Relaxed structures: CaAg6Ga4

The amount of Zn in CaAg6Ga4 was varied, by putting it in place of one Ga atom (10-fold site) in cells of 22 and 11 atoms. In each cell the atoms and the lattice relaxed.

CaAg6Ga4 (P-6m2), relaxed in PBEsol (our DFT code):
{"group": "P-6m2", "cell": {"a": 7.346, "c": 4.279}, "sites": [["Ag", "3j", 0.0738, 0.5369, 0], ["Ag", "3k", 0.4068, 0.2034, 0.5], ["Ca", "1a", 0, 0, 0], ["Ga", "1e", "2/3", "1/3", 0], ["Ga", "3k", 0.1991, 0.3982, 0.5]]}

CaAg6Ga4 (P-6m2), relaxed in vdW-DF3-opt1 (Quantum ESPRESSO):
{"group": "P-6m2", "cell": {"a": 7.419, "c": 4.24}, "sites": [["Ag", "3j", 0.0739, 0.537, 0], ["Ag", "3k", 0.4049, 0.2024, 0.5], ["Ca", "1a", 0, 0, 0], ["Ga", "1e", "2/3", "1/3", 0], ["Ga", "3k", 0.1966, 0.3933, 0.5]]}

CaAg6Ga4 (P-6m2), relaxed in LDA (CP2K):
{"group": "P-6m2", "cell": {"a": 7.331, "c": 4.182}, "sites": [["Ag", "3j", 0.0742, 0.5371, 0], ["Ag", "3k", 0.4058, 0.2029, 0.5], ["Ca", "1a", 0, 0, 0], ["Ga", "1e", "2/3", "1/3", 0], ["Ga", "3k", 0.1964, 0.3927, 0.5]]}

Zn substituting for Ga (10-fold site) in CaAg6Ga4 (P-6m2), 12.5% Zn, relaxed in r2SCAN (our DFT code):
{"group": "Amm2", "cell": {"a": 8.705, "b": 7.339, "c": 12.835}, "sites": [["Ag", "2a", 0, 0, 0.7953], ["Ag", "2b", 0.5, 0, 0.7963], ["Ag", "4c", 0.2508, 0, 0.4615], ["Ag", "4d", 0, 0.1959, 0.6005], ["Ag", "4e", 0.5, 0.2009, 0.6028], ["Ag", "8f", 0.251, 0.1972, 0.2682], ["Ca", "4c", 0.252, 0, 0.0006], ["Ga", "2a", 0, 0, 0.2022], ["Ga", "4c", 0.2515, 0, 0.6636], ["Ga", "4d", 0, 0.1983, 0.3989], ["Ga", "4e", 0.5, 0.1978, 0.4009], ["Zn", "2b", 0.5, 0, 0.2094]]}

Zn substituting for Ga (10-fold site) in CaAg6Ga4 (P-6m2), 12.5% Zn, relaxed in PBEsol (our DFT code):
{"group": "Amm2", "cell": {"a": 8.549, "b": 7.315, "c": 12.751}, "sites": [["Ag", "2a", 0, 0, 0.7955], ["Ag", "2b", 0.5, 0, 0.7962], ["Ag", "4c", 0.2508, 0, 0.4616], ["Ag", "4d", 0, 0.1951, 0.6008], ["Ag", "4e", 0.5, 0.1997, 0.6025], ["Ag", "8f", 0.2504, 0.1964, 0.2682], ["Ca", "4c", 0.2523, 0, 0.0008], ["Ga", "2a", 0, 0, 0.1994], ["Ga", "4c", 0.2514, 0, 0.6642], ["Ga", "4d", 0, 0.2012, 0.4], ["Ga", "4e", 0.5, 0.2006, 0.4011], ["Zn", "2b", 0.5, 0, 0.2072]]}

Zn substituting for Ga (10-fold site) in CaAg6Ga4 (P-6m2), 12.5% Zn, relaxed in vdW-DF3-opt1 (Quantum ESPRESSO):
{"group": "Amm2", "cell": {"a": 8.534, "b": 7.367, "c": 12.818}, "sites": [["Ag", "2a", 0, 0, 0.7962], ["Ag", "2b", 0.5, 0, 0.7973], ["Ag", "4c", 0.2507, 0, 0.4614], ["Ag", "4d", 0, 0.196, 0.6005], ["Ag", "4e", 0.5, 0.2011, 0.6025], ["Ag", "8f", 0.2505, 0.1959, 0.268], ["Ca", "4c", 0.2523, 0, 0.001], ["Ga", "2a", 0, 0, 0.1976], ["Ga", "4c", 0.2514, 0, 0.6643], ["Ga", "4d", 0, 0.2034, 0.4006], ["Ga", "4e", 0.5, 0.2025, 0.4019], ["Zn", "2b", 0.5, 0, 0.2059]]}

Zn substituting for Ga (10-fold site) in CaAg6Ga4 (P-6m2), 12.5% Zn, relaxed in HSE06 (our DFT code):
{"group": "Amm2", "cell": {"a": 8.81, "b": 7.368, "c": 12.95}, "sites": [["Ag", "2a", 0, 0, 0.7946], ["Ag", "2b", 0.5, 0, 0.7953], ["Ag", "4c", 0.2508, 0, 0.4618], ["Ag", "4d", 0, 0.1959, 0.6006], ["Ag", "4e", 0.5, 0.1999, 0.602], ["Ag", "8f", 0.2508, 0.198, 0.269], ["Ca", "4c", 0.252, 0, 0.0002], ["Ga", "2a", 0, 0, 0.2039], ["Ga", "4c", 0.2514, 0, 0.6633], ["Ga", "4d", 0, 0.1973, 0.3988], ["Ga", "4e", 0.5, 0.1966, 0.4004], ["Zn", "2b", 0.5, 0, 0.2094]]}

Zn substituting for Ga (10-fold site) in CaAg6Ga4 (P-6m2), 25% Zn, relaxed in r2SCAN (our DFT code):
11
Lattice="0 0 4.3376 3.7382 -6.3827 0 3.6584 6.3366 0" pbc="T T T"
Ga 3.763 -2.173 0
Ca 7.388 -0.041 0
Ag 3.691 0.419 0
Ag 2.265 2.917 0
Ag 5.142 2.931 0
Ag 3.701 -3.835 2.169
Ag 2.279 -1.316 2.169
Ag 5.171 -1.288 2.169
Ga 2.219 1.274 2.169
Zn 5.068 1.298 2.169
Ga 3.665 3.778 2.169

Zn substituting for Ga (10-fold site) in CaAg6Ga4 (P-6m2), 25% Zn, relaxed in PBEsol (our DFT code):
11
Lattice="0 0 4.2605 3.6982 -6.3523 0 3.6521 6.3256 0" pbc="T T T"
Ga 3.727 -2.152 0
Ca 7.333 -0.016 0
Ag 3.673 0.43 0
Ag 2.261 2.912 0
Ag 5.116 2.93 0
Ag 3.672 -3.804 2.13
Ag 2.26 -1.305 2.13
Ag 5.13 -1.278 2.13
Ga 2.193 1.259 2.13
Zn 5.064 1.293 2.13
Ga 3.658 3.797 2.13

Zn substituting for Ga (10-fold site) in CaAg6Ga4 (P-6m2), 25% Zn, relaxed in vdW-DF3-opt1 (Quantum ESPRESSO):
11
Lattice="0 0 4.2619 3.7061 -6.3845 0 3.6761 6.3671 0" pbc="T T T"
Ga 3.74 -2.159 0
Ca 7.361 -0.005 0
Ag 3.696 0.439 0
Ag 2.278 2.93 0
Ag 5.144 2.947 0
Ag 3.678 -3.83 2.131
Ag 2.257 -1.303 2.131
Ag 5.156 -1.271 2.131
Ga 2.193 1.263 2.131
Zn 5.101 1.299 2.131
Ga 3.679 3.837 2.131

Zn substituting for Ga (10-fold site) in CaAg6Ga4 (P-6m2), 25% Zn, relaxed in HSE06 (our DFT code):
11
Lattice="0 0 4.4178 3.8172 -6.4104 0 3.6429 6.3098 0" pbc="T T T"
Ga 3.815 -2.203 0
Ca 0.001 0 0
Ag 3.688 0.399 0
Ag 2.251 2.907 0
Ag 5.142 2.917 0
Ag 3.778 -3.869 2.209
Ag 2.336 -1.349 2.209
Ag 5.24 -1.337 2.209
Ga 2.241 1.268 2.209
Zn 5.087 1.27 2.209
Ga 3.665 3.735 2.209

Zn substituting for Ga (10-fold site) in CaAg6Ga4 (P-6m2), 25% Zn, relaxed in LDA (CP2K):
11
Lattice="0 0 4.203 3.6661 -6.3103 0 3.6319 6.2906 0" pbc="T T T"
Ga 3.701 -2.137 0
Ca 7.279 -0.009 0
Ag 3.649 0.43 0
Ag 2.253 2.893 0
Ag 5.084 2.915 0
Ag 3.638 -3.783 2.101
Ag 2.241 -1.294 2.101
Ag 5.095 -1.26 2.101
Ga 2.164 1.243 2.101
Zn 5.035 1.287 2.101
Ga 3.637 3.795 2.101
